Crystal record: PdIrNi2Ge2 (P-6m2)

This crystal was built from PdCoNi2Ge2 (P-6m2; itself made from Ni2Ge by substitution) by replacing Co by Ir.

How was it computed?
Our DFT code relaxed the cell in r2SCAN, with our DFT code's soft PAW datasets, plane waves to 500 eV, Gaussian smearing of 0.1 eV. A copy was also relaxed with the hybrid HSE06 (our DFT code) and PBEsol (VASP).

Computing times, on virtual CPUs of a shared AMD EPYC server
Method | k-points | One run
r2SCAN (our DFT code) | 10×10×7 | 56 s on 1 CPU
r2SCAN (VASP) | 10×10×7 | not given
PBEsol (VASP) | 10×10×7 | not given
MS-B86bl (VASP) | 10×10×7 | not given
r2SCAN (our DFT code, second run) | 10×10×7 | 32 s on 1 CPU
HSE06 (our DFT code) | 8×8×6 | 61 s on 4 CPUs
RPA@r2SCAN (VASP) | n/a | not given
One run is the wall time to compute the 6-atom cell from scratch, at fixed geometry with those k-points, plus any analysis of its bands, orbitals and charges, which differs between methods. The RPA's time for a cell covers about twenty starts of its program, on the primitive cell and several k-meshes, which count as one run.

A machine-learned potential finds that this structure, once disturbed, distorts and gains at least 53 meV per atom. The properties listed below are for a state with no moment on Ni. HSE06 tends to make a metal's bands too wide and its moments too large, so a GGA is often nearer to measurement. The density of states is a broadened average over interpolated bands, and can be 20% or more from the value at the Fermi level itself.

Where are the atoms?
{"space_group": "P-6m2 (No. 187)", "abc_angstrom": [4.188, 4.188, 5.273], "angles": [90, 90, 120], "sites": [["Ir", "1d", 0.3333, 0.6667, 0.5], ["Ni", "2g", 0, 0, 0.247], ["Ge", "1f", 0.6667, 0.3333, 0.5], ["Ge", "1c", 0.3333, 0.6667, 0], ["Pd", "1e", 0.6667, 0.3333, 0]]}

What does the calculation predict?
Property | Method and value
Formation energy (eV/atom) | r2SCAN gives −0.152, HSE06 gives −0.275, PBEsol gives −0.228
Volume per atom (Å³) | r2SCAN gives 13.35, HSE06 gives 13.27, PBEsol gives 13.21
Density of states at E_F (states/eV per atom) | r2SCAN gives 0.60, HSE06 gives 0.43, PBEsol gives 0.62

It has no band gap in r2SCAN. It has none in HSE06 either.

What is known of its stability?
At 0 K, the machine-learned potential PET-OMat-S finds it unstable against strain. The RPA's numerical error is about 5 meV per atom in a crystal with a clear gap and 15 in one without, or at times three times that, so it doesn't resolve smaller differences. Its formation energies count from magnetic elements whose own energies can be 0.1 to 0.2 eV per atom off. In RPA@r2SCAN (VASP), at the r2SCAN geometry, this crystal's formation energy from the elements is −0.196 eV/atom.